Computed properties of Au2InGaTe4 (P1)

Au2InGaTe4 was modelled from AuGaTe2 (P1) by replacing 50% of the Ga by In in an ordered pattern.

The geometry is from r2SCAN+D3(BJ) (our DFT code, 500 eV cutoff). Single-point runs followed with the hybrid HSE06+D3(BJ) (VASP). Values from rVV10 (our DFT code) follow a separate relaxation.

Computing times, on virtual CPUs of a shared Intel Xeon server
Method | k-points | One run
r2SCAN+D3(BJ) (our DFT code) | 6×4×4 | 2.9 min on 2 CPUs
rVV10 (our DFT code) | 6×4×4 | 4.2 min on 1 CPU
r2SCAN+rVV10 (VASP) | 6×4×4 | not given
TM (VASP) | 6×4×4 | not given
CAM-B3LYP (VASP) | 3×2×2 | not given
HSE06+D3(BJ) (VASP) | 3×2×2 | not given
One run is the wall time to compute the 8-atom cell from scratch, at fixed geometry with those k-points, plus any analysis of its bands, orbitals and charges, which differs between methods.

Spin-orbit coupling is left out of the properties listed below, though the crystal holds Te. A review of the runs doubts the band gap from rVV10 (our DFT code), as a threshold in the analysis may have set a very small gap to zero, or decided whether a gap counts as direct.

Triclinic, P1 (No. 1), with a = 4.391 Å, b = 7.665 Å, c = 8.400 Å, α = 115.2°, β = 100.9°, γ = 97.0°
In (0.468, 0.022, 0.619)
Ga (0.745, 0.876, 0.196)
Te (0.168, 0.674, 0.018), (0.557, 0.201, 0.995), (0.584, 0.634, 0.499), (0.952, 0.196, 0.509)
Au (0.001, 0.995, 0.005), (0.006, 0.655, 0.310)

Property | Method and value
Band gap (eV) | r2SCAN+D3(BJ) gives 0.39, HSE06+D3(BJ) gives 0.73, rVV10 gives 0.00
Formation energy (eV/atom) | r2SCAN+D3(BJ) gives −0.229, rVV10 gives −0.149
Volume per atom (Å³) | r2SCAN+D3(BJ) gives 30.57, rVV10 gives 31.52
Bulk modulus (GPa) | rVV10 gives 22

In r2SCAN+D3(BJ) the valence edge is mainly Te p; the conduction edge is mainly Te p and In s. CAM-B3LYP typically makes a semiconductor's gap 2.5 eV too wide. The hybrid CAM-B3LYP in the program VASP disagrees on the band gap, giving 3.05 eV. The hybrid HSE06+D3(BJ) in our DFT code has no result, as it relaxes the crystal to another structure. The machine-learned potential SevenNet-0+D3(BJ) has no result, as it relaxes the crystal to another structure.

At 0 K, r2SCAN+D3(BJ) finds no imaginary vibration at the zone centre.